Relaxed structures: HfSi3O8

The amount of N in HfSi3O8 was varied, by putting it in place of one O atom (site 2 of 3) in cells of 24 and 12 atoms. In each cell the atoms and the lattice relaxed.

N substituting for O (site 2 of 3) in HfSi3O8 (C2/m), 6.25% N, spin-polarized, relaxed in PBEsol (VASP):
24
Lattice="-5.7736 0.0001 -0.0102 2.8946 -4.0932 4.3504 -2.8792 4.4494 4.3512" pbc="T T T"
O -4.482 -0.792 0.866
O -1.293 -0.787 0.878
O -2.871 1.374 1.52
Si -4.275 2.231 2.229
Si -1.461 2.186 2.252
O -2.898 -1.191 2.792
O 0.015 -1.263 3.108
O -2.872 3.045 3.148
N -4.434 0.984 3.469
O -1.333 0.963 3.487
Hf 0.006 -3.96 4.272
Si -5.77 0.199 4.345
Hf -2.888 -0.079 4.498
O -4.562 -0.672 5.321
O -1.183 -0.65 5.313
O -2.89 -2.617 5.533
O -5.746 1.619 5.533
O -2.883 1.546 5.838
Si -7.21 2.427 6.458
Si -4.333 2.417 6.452
O -2.88 -1.002 7.169
O -1.227 1.183 7.734
O -4.519 1.21 7.753
Si 0.014 0.355 8.681

N substituting for O (site 2 of 3) in HfSi3O8 (C2/m), 12.5% N, spin-polarized, relaxed in PBEsol (VASP):
12
Lattice="0.0503 -0.2097 -4.3407 -3.0108 4.2219 0.0717 2.9267 4.1664 0.0081" pbc="T T T"
Hf 0.011 3.676 -4.122
O 0.259 1.364 -3.371
O -1.737 3.197 -3.312
O 1.792 3.308 -3.317
O -0.026 5.341 -2.822
Si -1.479 6.144 -2.181
Si 1.229 6.247 -1.963
O -0.089 2.821 -1.573
O -0.093 7.002 -1.106
O 1.536 4.95 -0.876
N -1.619 4.953 -0.882
Si 0.013 0.068 -0.04
